Relaxed structures: Cd2ZnSSe2

One point defect at a time was put into Cd2ZnSSe2: Se vacancy; S interstitial. The perfect cell has 30 atoms. Its lattice was held, and the atoms relaxed.

Cd2ZnSSe2 (I-4m2), relaxed in r2SCAN:
{"group": "I-4m2", "cell": {"a": 4.149, "c": 17.82}, "sites": [["Cd", "4e", 0, 0, 0.333], ["S", "2d", 0, 0.5, 0.75], ["Se", "4f", 0, 0.5, 0.0756], ["Zn", "2a", 0, 0, 0]]}

A neutral Se vacancy in Cd2ZnSSe2 (I-4m2), 30-atom cell, relaxed in r2SCAN:
29
Lattice="-8.2978 4.1489 0 4.1489 8.2978 0 2.0744 -6.2233 -8.9101" pbc="T T T"
Zn 2.082 -2.159 -8.825
Zn -2.082 2.159 -8.825
Zn -2.074 6.223 -8.763
Se 1.812 -4.167 -7.441
Se 2.125 -0.09 -7.446
Se -2.125 0.09 -7.446
Se -1.812 4.167 -7.441
Cd 3.46 4.147 -6.176
Cd 0.689 4.15 -6.176
Cd -4.33 -0.041 -5.893
Cd -3.967 4.19 -5.893
Cd 0 0 -5.806
S -0.007 -2.142 -4.46
S -4.149 2.074 -4.453
S 0.007 2.142 -4.46
S 0.021 6.166 -4.482
S -4.17 6.281 -4.482
Cd -2.074 6.223 -3.073
Cd -6.232 2.074 -3.002
Cd -2.066 2.075 -3.002
Cd 2.07 2.079 -2.992
Cd 2.078 6.218 -2.992
Se -6.248 4.147 -1.305
Se 2.074 4.149 -1.292
Se -2.072 4.163 -1.332
Se -2.077 8.284 -1.332
Se 2.099 8.3 -1.305
Zn -4.154 4.623 -0.227
Zn 0.005 7.823 -0.227

A neutral Se vacancy in Cd2ZnSSe2 (I-4m2), 30-atom cell, relaxed in PBE:
29
Lattice="-8.3896 4.1948 0 4.1948 8.3896 0 2.0974 -6.2922 -8.983" pbc="T T T"
Zn 2.109 -2.188 -8.902
Zn -2.109 2.188 -8.902
Zn -2.097 6.292 -8.825
Se 1.832 -4.212 -7.496
Se 2.144 -0.097 -7.512
Se -2.144 0.097 -7.512
Se -1.832 4.212 -7.496
Cd 0.693 4.197 -6.177
Cd 3.502 4.193 -6.177
Cd -4.372 -0.036 -5.947
Cd 0 0 -5.857
Cd -4.018 4.231 -5.947
S -0.008 -2.148 -4.486
S -4.195 2.097 -4.497
S 0.008 2.148 -4.486
S -4.218 6.328 -4.512
S 0.023 6.256 -4.512
Cd -2.097 6.292 -3.106
Cd -6.293 2.102 -3.035
Cd -2.097 2.093 -3.035
Cd 2.093 2.091 -3.014
Cd 2.102 6.299 -3.014
Se -2.089 4.207 -1.36
Se -2.105 8.377 -1.36
Se -6.316 4.189 -1.318
Se 2.097 4.195 -1.317
Se 2.121 8.396 -1.318
Zn -4.193 4.692 -0.251
Zn -0.001 7.892 -0.251

A neutral S interstitial in Cd2ZnSSe2 (I-4m2), 30-atom cell, relaxed in r2SCAN:
31
Lattice="-8.2978 4.1489 0 4.1489 8.2978 0 2.0744 -6.2233 -8.9101" pbc="T T T"
Zn -2.399 -2.068 -8.752
Zn -2.024 2.082 -8.803
Zn 2.005 2.076 -8.82
Zn 6.033 2.068 -8.807
Zn 2.316 -2.084 -8.608
Se -2.095 -0.004 -7.494
Se -2.142 4.15 -7.464
Se 1.964 4.158 -7.492
Se 1.99 -4.178 -7.439
Se 2.076 0.022 -7.444
Cd -0.022 -0.087 -5.88
Cd -4.179 -0.014 -5.919
Cd 4.027 4.236 -5.879
Cd -0.075 4.135 -5.827
Cd -4.175 4.179 -5.79
S -4.263 2.031 -4.454
S -0.04 2 -4.475
S -4.269 6.311 -4.448
S -0.026 6.257 -4.445
S -0.075 -2.075 -4.331
Cd -2.153 1.942 -3.036
Cd -2.166 6.358 -3.031
Cd -6.264 2.093 -2.886
Cd 1.985 2.07 -2.917
Cd 1.973 6.204 -2.875
S -3.288 4.161 -1.781
Se -1.008 4.136 -1.737
Se 2.188 4.128 -1.261
Se -6.499 4.163 -1.278
Se -2.09 8.291 -1.277
Se 1.947 8.309 -1.278

A neutral S interstitial in Cd2ZnSSe2 (I-4m2), 30-atom cell, relaxed in PBE:
31
Lattice="-8.3896 4.1948 0 4.1948 8.3896 0 2.0974 -6.2922 -8.983" pbc="T T T"
Zn -2.064 2.105 -8.884
Zn 2.028 2.1 -8.898
Zn 6.119 2.091 -8.891
Zn -2.401 -2.098 -8.816
Zn 2.32 -2.099 -8.671
Se 2.015 -4.226 -7.497
Se -2.127 -0.001 -7.55
Se 2.092 0.03 -7.492
Se -2.166 4.196 -7.525
Se 1.99 4.195 -7.537
Cd -4.23 -0.013 -5.958
Cd -0.033 -0.066 -5.919
Cd -0.08 4.178 -5.874
Cd 4.08 4.261 -5.916
Cd -4.222 4.225 -5.839
S -0.052 2.031 -4.494
S -4.308 2.058 -4.49
S -0.028 6.324 -4.483
S -4.302 6.369 -4.468
S -0.075 -2.097 -4.386
Cd -2.191 1.968 -3.047
Cd -2.178 6.426 -3.044
Cd -6.343 2.115 -2.928
Cd 2.008 2.092 -2.945
Cd 2.004 6.276 -2.919
S -3.32 4.19 -1.798
Se -1.011 4.195 -1.762
Se -6.544 4.204 -1.299
Se 2.189 4.18 -1.285
Se -2.12 8.392 -1.293
Se 1.976 8.392 -1.294
